Crystal record: Li2V2O3Te3 (R3)

This crystal was modelled from Li2Nb2O3S3 (R3; itself made from LiTaO3 by substitution) by replacing S by Te, then replacing Nb by V.

Method
Structure relaxed by PBEsol in the program VASP.

Computing times, on virtual CPUs of a shared server
Method | k-points | One run
PBEsol (VASP) | 6×6×6 | 2.9 min on 4 CPUs
One run is the wall time to compute the 10-atom cell from scratch, at fixed geometry with those k-points, plus any analysis of its bands, orbitals and charges, which differs between methods.

A machine-learned potential finds that this structure, once disturbed, distorts and gains at least 12 meV per atom. The density of states is a broadened average over interpolated bands, and can be 20% or more from the value at the Fermi level itself. Bulk Li2V2O3Te3 was computed with parallel spins. At its relaxed geometry under PBEsol, one antiparallel start ends about 200 meV per magnetic atom higher, and no other order was tried.

Structure
The crystal is trigonal (R3). Its primitive cell in extended XYZ format, in Å:
10
Lattice="2.7851 1.608 6.5345 -2.7851 1.608 6.5345 0 -3.216 6.5345" pbc="T T T"
Li 0 0 4.742
Li 0 0 16.242
O 0.648 1.691 11.154
O -1.788 -0.285 11.154
O 1.141 -1.406 11.154
Te -1.02 1.409 7.749
Te 1.73 0.179 7.749
Te -0.71 -1.588 7.749
V 0 0 18.685
V 0 0 10.976

Properties
Property | PBEsol
Formation energy (eV/atom) | −1.268
Spin moment per atom (μB) | 0.39
Volume per atom (Å³) | 17.56
Density of states at E_F (states/eV per atom) | 0.32

It has no band gap in PBEsol, and the states at the Fermi level are mainly V d. The machine-learned potential MACE-MPA-0 has no result, as it relaxes the crystal to another structure.